Relaxed structures: Ag2In2GeO6

In Ag2In2GeO6, a fraction x of the In atoms was replaced by Ga. Every composition used one cell of 11 atoms with 2 of these sites, and the atoms and the lattice relaxed.

Ag2In2GeO6 (C2/m), relaxed in vdW-DF3-opt1 (Quantum ESPRESSO):
{"group": "C2/m", "cell": {"a": 5.431, "b": 9.466, "c": 6.258, "beta": 97.6}, "sites": [["Ag", "4g", 0, 0.1563, 0], ["Ge", "2c", 0, 0, 0.5], ["In", "4h", 0, 0.3372, 0.5], ["O", "4i", 0.1841, 0.5, 0.3392], ["O", "8j", 0.1192, 0.1523, 0.3299]]}

Ag2In2GeO6 (C2/m), relaxed in SCAN (VASP):
{"group": "C2/m", "cell": {"a": 5.442, "b": 9.481, "c": 6.263, "beta": 97.62}, "sites": [["Ag", "4g", 0, 0.1559, 0], ["Ge", "2c", 0, 0, 0.5], ["In", "4h", 0, 0.3372, 0.5], ["O", "4i", 0.1822, 0.5, 0.34], ["O", "8j", 0.12, 0.1529, 0.3307]]}

Ag2In2GeO6 (C2/m), relaxed in B3LYP (our DFT code):
{"group": "C2/m", "cell": {"a": 5.496, "b": 9.602, "c": 6.459, "beta": 100.48}, "sites": [["Ag", "4g", 0, 0.1566, 0], ["Ge", "2c", 0, 0, 0.5], ["In", "4h", 0, 0.3364, 0.5], ["O", "4i", 0.1751, 0.5, 0.3491], ["O", "8j", 0.1089, 0.1532, 0.333]]}

Ag2InGaGeO6 (C2), relaxed in vdW-DF3-opt1 (Quantum ESPRESSO):
{"group": "C2", "cell": {"a": 5.249, "b": 9.13, "c": 6.311, "beta": 100.16}, "sites": [["Ag", "2a", 0, 0.1674, 0], ["Ag", "2a", 0, 0.8432, 0], ["Ga", "2b", 0, 0.3369, 0.5], ["Ge", "2b", 0, 0.9981, 0.5], ["In", "2b", 0, 0.6618, 0.5], ["O", "4c", 0.0994, 0.1621, 0.3344], ["O", "4c", 0.1311, 0.8469, 0.3312], ["O", "4c", 0.1635, 0.4873, 0.3413]]}

Ag2InGaGeO6 (C2), relaxed in SCAN (VASP):
{"group": "C2", "cell": {"a": 5.257, "b": 9.147, "c": 6.306, "beta": 99.69}, "sites": [["Ag", "2a", 0, 0.1689, 0], ["Ag", "2a", 0, 0.8439, 0], ["Ga", "2b", 0, 0.3362, 0.5], ["Ge", "2b", 0, 0.9979, 0.5], ["In", "2b", 0, 0.6616, 0.5], ["O", "4c", 0.1019, 0.1627, 0.3347], ["O", "4c", 0.1337, 0.846, 0.3319], ["O", "4c", 0.1632, 0.487, 0.3422]]}

Ag2InGaGeO6 (C2), relaxed in B3LYP (our DFT code):
{"group": "C2", "cell": {"a": 5.317, "b": 9.252, "c": 6.468, "beta": 101.76}, "sites": [["Ag", "2a", 0, 0.1681, 0], ["Ag", "2a", 0, 0.8436, 0], ["Ga", "2b", 0, 0.3361, 0.5], ["Ge", "2b", 0, 0.9981, 0.5], ["In", "2b", 0, 0.6625, 0.5], ["O", "4c", 0.0947, 0.1623, 0.3371], ["O", "4c", 0.124, 0.8459, 0.3338], ["O", "4c", 0.1588, 0.4876, 0.3496]]}

Ag2Ga2GeO6 (C2/m), relaxed in vdW-DF3-opt1 (Quantum ESPRESSO):
{"group": "C2/m", "cell": {"a": 5.081, "b": 8.818, "c": 6.328, "beta": 102.06}, "sites": [["Ag", "4g", 0, 0.1657, 0], ["Ga", "4h", 0, 0.3381, 0.5], ["Ge", "2c", 0, 0, 0.5], ["O", "4i", 0.1449, 0.5, 0.343], ["O", "8j", 0.1146, 0.1631, 0.3365]]}

Ag2Ga2GeO6 (C2/m), relaxed in SCAN (VASP):
{"group": "C2/m", "cell": {"a": 5.09, "b": 8.831, "c": 6.305, "beta": 101.2}, "sites": [["Ag", "4g", 0, 0.1659, 0], ["Ga", "4h", 0, 0.3376, 0.5], ["Ge", "2c", 0, 0, 0.5], ["O", "4i", 0.146, 0.5, 0.3436], ["O", "8j", 0.1189, 0.1638, 0.3369]]}

Ag2Ga2GeO6 (C2/m), relaxed in B3LYP (our DFT code):
{"group": "C2/m", "cell": {"a": 5.147, "b": 8.927, "c": 6.457, "beta": 102.94}, "sites": [["Ag", "4g", 0, 0.1659, 0], ["Ga", "4h", 0, 0.3374, 0.5], ["Ge", "2c", 0, 0, 0.5], ["O", "4i", 0.143, 0.5, 0.3503], ["O", "8j", 0.1113, 0.1635, 0.339]]}
